Relaxed structures: YGaAlN3

In YGaAlN3, one Ga atom in 6 was replaced by Si or Ge. All runs used one cell of 36 atoms, in which the atoms and the lattice relaxed.

Si substituting for Ga in YGaAlN3 (Cm), 1 in 6, relaxed in LDA (VASP):
36
Lattice="-5.7159 0.0051 -5.0852 -2.8516 -5.0636 5.0831 -2.8622 5.0716 5.085" pbc="T T T"
Al -6.641 -1.744 -2.489
Al -6.672 1.741 -2.46
Y -3.931 0.043 -2.365
N -7.352 -0.007 -2.164
Ga -7.639 -3.31 0.027
Ga -4.808 -1.713 0.026
Si -4.805 1.775 0.033
Ga -7.607 3.313 0.023
Y -7.488 -0.004 0.226
Y -1.786 -0.022 0.202
N -4.127 0.159 0.323
N -6.414 1.942 0.702
N -6.558 -1.937 0.768
Al -3.794 -3.302 2.59
Al -6.669 -1.736 2.62
Al -6.634 1.776 2.586
Al -3.814 3.29 2.583
Y -9.665 0.012 2.771
Y -3.955 -0.016 2.795
N -7.343 0.03 2.873
N -2.055 -3.088 3.218
N -4.94 -1.995 3.24
N -4.912 1.958 3.235
N -7.743 3.143 3.201
N -2.072 3.091 3.204
N -7.796 -3.053 3.376
Ga -4.797 -1.813 5.141
Ga -4.776 1.776 5.136
Y -7.418 0.029 5.286
N -9.672 0.01 5.415
N -4.057 -0.028 5.448
N -6.617 -2.052 5.788
N -6.538 2.022 5.831
N -3.639 3.128 5.831
N -3.673 -3.175 5.856
N -7.33 -0.007 7.933

Ge substituting for Ga in YGaAlN3 (Cm), 1 in 6, relaxed in LDA (VASP):
36
Lattice="-5.7441 -0.0006 -5.1017 -2.8673 -5.0843 5.096 -2.868 5.0866 5.0978" pbc="T T T"
Al -6.681 -1.758 -2.496
Al -6.71 1.742 -2.488
Y -3.941 0.006 -2.382
N -7.383 -0.01 -2.174
Ga -7.678 -3.323 0.026
Ga -4.829 -1.748 0.027
Ge -4.817 1.772 0.037
Ga -7.666 3.325 0.021
Y -7.535 -0.017 0.224
Y -1.771 -0.018 0.2
N -4.079 0.074 0.355
N -6.521 1.942 0.727
N -6.585 -1.947 0.755
Al -3.812 -3.318 2.599
Al -6.686 -1.746 2.606
Al -6.675 1.765 2.608
Al -3.821 3.315 2.607
Y -9.708 0.004 2.778
Y -3.959 -0.02 2.813
N -7.378 0.013 2.886
N -2.068 -3.1 3.228
N -4.958 -1.999 3.242
N -4.935 1.966 3.226
N -7.789 3.133 3.214
N -2.074 3.103 3.218
N -7.824 -3.091 3.29
Ga -4.801 -1.802 5.146
Ga -4.799 1.779 5.142
Y -7.464 0.036 5.294
N -9.732 -0.001 5.43
N -4.063 -0.018 5.452
N -6.604 -1.989 5.827
N -6.562 2.001 5.846
N -3.669 3.137 5.846
N -3.693 -3.175 5.859
N -7.361 -0.005 7.975
